Relaxed structures: BaScS2F

In BaScS2F, every S atom was replaced by O, Se or Te. Each began in the structure of BaScS2F, and the atoms and the lattice relaxed within its symmetry.

BaScS2F (P4/mmm), relaxed in PBEsol:
{"group": "P4/mmm", "cell": {"a": 5.051, "c": 4.114}, "sites": [["Ba", "1a", 0, 0, 0], ["F", "1c", 0.5, 0.5, 0], ["S", "2e", 0, 0.5, 0.5], ["Sc", "1d", 0.5, 0.5, 0.5]]}

BaScO2F (P4/mmm), relaxed in r2SCAN:
{"group": "P4/mmm", "cell": {"a": 4.164, "c": 4.16}, "sites": [["Ba", "1a", 0, 0, 0], ["F", "1c", 0.5, 0.5, 0], ["O", "2e", 0, 0.5, 0.5], ["Sc", "1d", 0.5, 0.5, 0.5]]}

BaScO2F (P4/mmm), relaxed in PBEsol:
{"group": "P4/mmm", "cell": {"a": 4.141, "c": 4.128}, "sites": [["Ba", "1a", 0, 0, 0], ["F", "1c", 0.5, 0.5, 0], ["O", "2e", 0, 0.5, 0.5], ["Sc", "1d", 0.5, 0.5, 0.5]]}

BaScSe2F (P4/mmm), relaxed in PBEsol:
{"group": "P4/mmm", "cell": {"a": 5.3, "c": 4.122}, "sites": [["Ba", "1a", 0, 0, 0], ["F", "1c", 0.5, 0.5, 0], ["Sc", "1d", 0.5, 0.5, 0.5], ["Se", "2e", 0, 0.5, 0.5]]}

BaScSe2F (P4/mmm), held on the lattice of BaScS2F, relaxed in r2SCAN:
{"group": "P4/mmm", "cell": {"a": 5.106, "c": 4.154}, "sites": [["Ba", "1a", 0, 0, 0], ["F", "1c", 0.5, 0.5, 0], ["Sc", "1d", 0.5, 0.5, 0.5], ["Se", "2e", 0, 0.5, 0.5]]}

BaScSe2F (P4/mmm), held on the lattice of BaScS2F, relaxed in PBEsol:
{"group": "P4/mmm", "cell": {"a": 5.051, "c": 4.114}, "sites": [["Ba", "1a", 0, 0, 0], ["F", "1c", 0.5, 0.5, 0], ["Sc", "1d", 0.5, 0.5, 0.5], ["Se", "2e", 0, 0.5, 0.5]]}
